Relaxed structures: ScHfIr2

In ScHfIr2, every Hf atom was replaced by Ti, Zr or Ta. Each began in the structure of ScHfIr2, and the atoms and the lattice relaxed within its symmetry.

ScHfIr2 (Cmmm), relaxed in PBEsol (our DFT code):
{"group": "Cmmm", "cell": {"a": 6.203, "b": 6.908, "c": 3.11}, "sites": [["Hf", "2b", 0, 0.5, 0], ["Ir", "4f", 0.25, 0.25, 0.5], ["Sc", "2a", 0, 0, 0]]}

ScHfIr2 (Cmmm), relaxed in optB88-vdW (VASP):
{"group": "Cmmm", "cell": {"a": 6.283, "b": 6.95, "c": 3.147}, "sites": [["Hf", "2b", 0, 0.5, 0], ["Ir", "4f", 0.25, 0.25, 0.5], ["Sc", "2a", 0, 0, 0]]}

ScHfIr2 (Cmmm), relaxed in mBEEF (VASP):
{"group": "Cmmm", "cell": {"a": 6.192, "b": 6.923, "c": 3.098}, "sites": [["Hf", "2b", 0, 0.5, 0], ["Ir", "4f", 0.25, 0.25, 0.5], ["Sc", "2a", 0, 0, 0]]}

ScHfIr2 (Cmmm), relaxed in rev-vdW-DF2 (CP2K):
{"group": "Cmmm", "cell": {"a": 6.246, "b": 6.929, "c": 3.127}, "sites": [["Hf", "2b", 0, 0.5, 0], ["Ir", "4f", 0.25, 0.25, 0.5], ["Sc", "2a", 0, 0, 0]]}

ScTiIr2 (Cmmm), relaxed in PBEsol (our DFT code):
{"group": "Cmmm", "cell": {"a": 6.05, "b": 6.737, "c": 3.018}, "sites": [["Ir", "4f", 0.25, 0.25, 0.5], ["Sc", "2a", 0, 0, 0], ["Ti", "2b", 0, 0.5, 0]]}

ScTiIr2 (Cmmm), relaxed in optB88-vdW (VASP):
{"group": "Cmmm", "cell": {"a": 6.118, "b": 6.807, "c": 3.053}, "sites": [["Ir", "4f", 0.25, 0.25, 0.5], ["Sc", "2a", 0, 0, 0], ["Ti", "2b", 0, 0.5, 0]]}

ScTiIr2 (Cmmm), relaxed in mBEEF (VASP):
{"group": "Cmmm", "cell": {"a": 6.055, "b": 6.772, "c": 3.02}, "sites": [["Ir", "4f", 0.25, 0.25, 0.5], ["Sc", "2a", 0, 0, 0], ["Ti", "2b", 0, 0.5, 0]]}

ScTiIr2 (Cmmm), relaxed in rev-vdW-DF2 (CP2K):
{"group": "Cmmm", "cell": {"a": 6.087, "b": 6.778, "c": 3.035}, "sites": [["Ir", "4f", 0.25, 0.25, 0.5], ["Sc", "2a", 0, 0, 0], ["Ti", "2b", 0, 0.5, 0]]}

ScZrIr2 (Cmmm), relaxed in PBEsol (our DFT code):
{"group": "Cmmm", "cell": {"a": 6.243, "b": 6.911, "c": 3.124}, "sites": [["Ir", "4f", 0.25, 0.25, 0.5], ["Sc", "2a", 0, 0, 0], ["Zr", "2b", 0, 0.5, 0]]}

ScZrIr2 (Cmmm), relaxed in optB88-vdW (VASP):
{"group": "Cmmm", "cell": {"a": 6.454, "b": 6.854, "c": 3.157}, "sites": [["Ir", "4f", 0.25, 0.25, 0.5], ["Sc", "2a", 0, 0, 0], ["Zr", "2b", 0, 0.5, 0]]}

ScZrIr2 (Cmmm), relaxed in mBEEF (VASP):
{"group": "Cmmm", "cell": {"a": 6.245, "b": 6.945, "c": 3.127}, "sites": [["Ir", "4f", 0.25, 0.25, 0.5], ["Sc", "2a", 0, 0, 0], ["Zr", "2b", 0, 0.5, 0]]}

ScZrIr2 (Cmmm), relaxed in rev-vdW-DF2 (CP2K):
{"group": "Cmmm", "cell": {"a": 6.3, "b": 6.943, "c": 3.151}, "sites": [["Ir", "4f", 0.25, 0.25, 0.5], ["Sc", "2a", 0, 0, 0], ["Zr", "2b", 0, 0.5, 0]]}

ScTaIr2 (Cmmm), unstable to distortion according to a learned potential, relaxed in PBEsol (our DFT code):
{"group": "Cmmm", "cell": {"a": 6.057, "b": 7.16, "c": 2.948}, "sites": [["Ir", "4f", 0.25, 0.25, 0.5], ["Sc", "2a", 0, 0, 0], ["Ta", "2b", 0, 0.5, 0]]}

ScTaIr2 (Cmmm), unstable to distortion according to a learned potential, relaxed in optB88-vdW (VASP):
{"group": "Cmmm", "cell": {"a": 6.148, "b": 7.21, "c": 2.982}, "sites": [["Ir", "4f", 0.25, 0.25, 0.5], ["Sc", "2a", 0, 0, 0], ["Ta", "2b", 0, 0.5, 0]]}

ScTaIr2 (Cmmm), unstable to distortion according to a learned potential, relaxed in mBEEF (VASP):
{"group": "Cmmm", "cell": {"a": 6.066, "b": 7.161, "c": 2.926}, "sites": [["Ir", "4f", 0.25, 0.25, 0.5], ["Sc", "2a", 0, 0, 0], ["Ta", "2b", 0, 0.5, 0]]}

ScTaIr2 (Cmmm), unstable to distortion according to a learned potential, relaxed in rev-vdW-DF2 (CP2K):
{"group": "Cmmm", "cell": {"a": 6.097, "b": 7.183, "c": 2.966}, "sites": [["Ir", "4f", 0.25, 0.25, 0.5], ["Sc", "2a", 0, 0, 0], ["Ta", "2b", 0, 0.5, 0]]}

ScTiIr2 (Cmmm), held on the lattice of ScHfIr2, relaxed in r2SCAN (our DFT code):
{"group": "Cmmm", "cell": {"a": 6.247, "b": 6.956, "c": 3.127}, "sites": [["Ir", "4f", 0.25, 0.25, 0.5], ["Sc", "2a", 0, 0, 0], ["Ti", "2b", 0, 0.5, 0]]}

ScTiIr2 (Cmmm), held on the lattice of ScHfIr2, relaxed in PBEsol (our DFT code):
{"group": "Cmmm", "cell": {"a": 6.203, "b": 6.908, "c": 3.11}, "sites": [["Ir", "4f", 0.25, 0.25, 0.5], ["Sc", "2a", 0, 0, 0], ["Ti", "2b", 0, 0.5, 0]]}

ScTiIr2 (Cmmm), held on the lattice of ScHfIr2, relaxed in optB88-vdW (VASP):
{"group": "Cmmm", "cell": {"a": 6.283, "b": 6.951, "c": 3.147}, "sites": [["Ir", "4f", 0.25, 0.25, 0.5], ["Sc", "2a", 0, 0, 0], ["Ti", "2b", 0, 0.5, 0]]}

ScTiIr2 (Cmmm), held on the lattice of ScHfIr2, relaxed in mBEEF (VASP):
{"group": "Cmmm", "cell": {"a": 6.192, "b": 6.923, "c": 3.098}, "sites": [["Ir", "4f", 0.25, 0.25, 0.5], ["Sc", "2a", 0, 0, 0], ["Ti", "2b", 0, 0.5, 0]]}

ScTiIr2 (Cmmm), held on the lattice of ScHfIr2, relaxed in rev-vdW-DF2 (CP2K):
{"group": "Cmmm", "cell": {"a": 6.246, "b": 6.93, "c": 3.127}, "sites": [["Ir", "4f", 0.25, 0.25, 0.5], ["Sc", "2a", 0, 0, 0], ["Ti", "2b", 0, 0.5, 0]]}
